ScHfNi (P4/nmm)

This crystal was modelled from YHfNi (P4/nmm) by replacing Y by Sc.

r2SCAN: meta-GGA DFT (our DFT code), gave the structure
HSE06: hybrid DFT (our DFT code), relaxed for itself

Computing times, on virtual CPUs of a shared AMD EPYC server
Method | k-points | One run
r2SCAN (our DFT code) | 8×8×6 | 43 s on 1 CPU
r2SCAN+rVV10 (our DFT code) | 8×8×6 | 39 s on 1 CPU
r2SCAN-L (VASP) | 8×8×6 | not given
HSE06 (our DFT code) | 7×7×5 | 44 s on 4 CPUs
PBEsol+DMFT (w2dynamics) | 8×8×6 | not given
One run is the wall time to compute the 6-atom cell from scratch, at fixed geometry with those k-points, plus any analysis of its bands, orbitals and charges, which differs between methods. DMFT's k-points and times are for primitive cells, which can have fewer atoms, and one run covers its bands and all the iterations of its loop.

A machine-learned potential finds that this structure, once disturbed, distorts and gains at least 12 meV per atom. The properties listed below are for a state with no moment on Ni. The plasma energy is the unscreened one, from the bands' slopes on the Fermi surface, which was sampled on a fine grid of its own, and not on the k-mesh. It is not the plasmon's energy, which is shifted by transitions between bands. Among metals that have been measured, Drude fits to optical data mostly come within 10% of such values for simple and noble metals. They are up to about 40% lower for transition metals and their compounds, and lower still for strongly correlated ones. The mean over directions is a root mean square. Spin-orbit coupling can matter with Hf: in tests on metals with 5d elements, it lowered the plasma energy by 5% typically and 17% at most. The product ρλ of resistivity and mean free path follows from the Fermi surface alone, which was sampled on a fine grid of its own, and not on the k-mesh. It assumes one mean free path λ for all electrons, and gives neither ρ nor λ by itself. The smaller it is, the less resistivity a thin film's or wire's surfaces add. As a guide to real films it is rough: among metals that have been measured, fits to resistivity against thickness match it for some, and are larger for most, at times tenfold. The mean over directions is a harmonic one. Spin-orbit coupling can matter with Hf: in tests on W and Pt, it raised ρλ by 10 to 25%. HSE06 tends to make a metal's bands too wide and its moments too large, so a GGA is often nearer to measurement.

The crystal is tetragonal (P4/nmm). Its primitive cell in extended XYZ format, in Å:
6
Lattice="4.3773 0 0 0 4.3773 0 0 0 6.1361" pbc="T T T"
Ni 2.189 0 4.822
Ni 0 2.189 1.314
Sc 2.189 0 2.358
Sc 0 2.189 3.778
Hf 0 0 0
Hf 2.189 2.189 0

At 0 K, PBEsol in our DFT code finds no imaginary vibration at the zone centre, though the machine-learned potential PET-OMat-S finds it unstable, with imaginary vibration in a supercell of 48 atoms (down to 34i cm⁻¹).

Property | r2SCAN | HSE06
Formation energy (eV/atom) | −0.280 | −0.287
Volume per atom (Å³) | 19.60 | 19.77
Drude plasma energy (mean over directions), in eV | 3.24 | n/a
Resistivity times mean free path, ρλ (mean over directions), in 10⁻¹⁶ Ω m² | 14.6 | n/a

It has no band gap in r2SCAN. It has none in HSE06 either. Dynamical mean-field theory (PBEsol+DMFT in w2dynamics; U = 8.5 eV and J = 0.93 eV on Ni d) describes the paramagnet at 600 K. Such results depend on U and J. The paramagnet is a Fermi liquid. It has a mass enhancement of 1.0 and no large unscreened d moment.